Relaxed structures: CoN

Biaxial strain was applied to CoN in the (110) plane. Positive strain is tensile. The atoms and the rest of the lattice relaxed, so that the only stress is the imposed one.

CoN (F-43m), relaxed in PBEsol (GPAW):
{"group": "F-43m", "cell": {"a": 4.213}, "sites": [["Co", "4a", 0, 0, 0], ["N", "4d", 0.25, 0.25, 0.75]]}

CoN (F-43m), relaxed in BLYP (Quantum ESPRESSO):
{"group": "F-43m", "cell": {"a": 4.308}, "sites": [["Co", "4a", 0, 0, 0], ["N", "4d", 0.25, 0.25, 0.75]]}

CoN (F-43m), -2% biaxial strain in the (110) plane, relaxed in r2SCAN (VASP):
{"group": "Imm2", "cell": {"a": 2.924, "b": 3.068, "c": 4.135}, "sites": [["Co", "2a", 0, 0, 0.9962], ["N", "2b", 0, 0.5, 0.7538]]}

CoN (F-43m), -2% biaxial strain in the (110) plane, relaxed in PBEsol (GPAW):
{"group": "Imm2", "cell": {"a": 2.919, "b": 3.063, "c": 4.129}, "sites": [["Co", "2a", 0, 0, 0.004], ["N", "2b", 0, 0.5, 0.246]]}

CoN (F-43m), -2% biaxial strain in the (110) plane, relaxed in BLYP (Quantum ESPRESSO):
{"group": "Imm2", "cell": {"a": 2.985, "b": 3.124, "c": 4.222}, "sites": [["Co", "2a", 0, 0, 0.9969], ["N", "2b", 0, 0.5, 0.7531]]}

CoN (F-43m), -1% biaxial strain in the (110) plane, relaxed in r2SCAN (VASP):
{"group": "Imm2", "cell": {"a": 2.954, "b": 3.025, "c": 4.178}, "sites": [["Co", "2a", 0, 0, 0.0018], ["N", "2b", 0, 0.5, 0.2482]]}

CoN (F-43m), -1% biaxial strain in the (110) plane, relaxed in PBEsol (GPAW):
{"group": "Imm2", "cell": {"a": 2.949, "b": 3.02, "c": 4.171}, "sites": [["Co", "2a", 0, 0, 0.0019], ["N", "2b", 0, 0.5, 0.2481]]}

CoN (F-43m), -1% biaxial strain in the (110) plane, relaxed in BLYP (Quantum ESPRESSO):
{"group": "Imm2", "cell": {"a": 3.016, "b": 3.085, "c": 4.265}, "sites": [["Co", "2a", 0, 0, 0.9986], ["N", "2b", 0, 0.5, 0.7514]]}

CoN (F-43m), +1% biaxial strain in the (110) plane, relaxed in r2SCAN (VASP):
{"group": "Imm2", "cell": {"a": 2.945, "b": 3.014, "c": 4.262}, "sites": [["Co", "2a", 0, 0, 0.0015], ["N", "2b", 0, 0.5, 0.2485]]}

CoN (F-43m), +1% biaxial strain in the (110) plane, relaxed in PBEsol (GPAW):
{"group": "Imm2", "cell": {"a": 2.94, "b": 3.009, "c": 4.255}, "sites": [["Co", "2a", 0, 0, 0.9983], ["N", "2b", 0, 0.5, 0.7517]]}

CoN (F-43m), +1% biaxial strain in the (110) plane, relaxed in BLYP (Quantum ESPRESSO):
{"group": "Imm2", "cell": {"a": 3.01, "b": 3.077, "c": 4.351}, "sites": [["Co", "2a", 0, 0, 0.9988], ["N", "2b", 0, 0.5, 0.7512]]}

CoN (F-43m), +2% biaxial strain in the (110) plane, relaxed in r2SCAN (VASP):
{"group": "Imm2", "cell": {"a": 2.909, "b": 3.044, "c": 4.304}, "sites": [["Co", "2a", 0, 0, 0.9972], ["N", "2b", 0, 0.5, 0.7528]]}

CoN (F-43m), +2% biaxial strain in the (110) plane, relaxed in PBEsol (GPAW):
{"group": "Imm2", "cell": {"a": 2.903, "b": 3.039, "c": 4.297}, "sites": [["Co", "2a", 0, 0, 0.9968], ["N", "2b", 0, 0.5, 0.7532]]}

CoN (F-43m), +2% biaxial strain in the (110) plane, relaxed in BLYP (Quantum ESPRESSO):
{"group": "Imm2", "cell": {"a": 2.976, "b": 3.107, "c": 4.394}, "sites": [["Co", "2a", 0, 0, 0.9978], ["N", "2b", 0, 0.5, 0.7522]]}

CoN (F-43m), +2% biaxial strain in the (110) plane, other dimensions held, relaxed in r2SCAN (VASP):
{"group": "Imm2", "cell": {"a": 2.984, "b": 3.044, "c": 4.304}, "sites": [["Co", "2a", 0, 0, 0.9988], ["N", "2b", 0, 0.5, 0.7512]]}

CoN (F-43m), +2% biaxial strain in the (110) plane, other dimensions held, relaxed in PBEsol (GPAW):
{"group": "Imm2", "cell": {"a": 2.979, "b": 3.039, "c": 4.297}, "sites": [["Co", "2a", 0, 0, 0.9987], ["N", "2b", 0, 0.5, 0.7513]]}

CoN (F-43m), +2% biaxial strain in the (110) plane, other dimensions held, relaxed in BLYP (Quantum ESPRESSO):
{"group": "Imm2", "cell": {"a": 3.046, "b": 3.107, "c": 4.394}, "sites": [["Co", "2a", 0, 0, 0.9991], ["N", "2b", 0, 0.5, 0.7509]]}
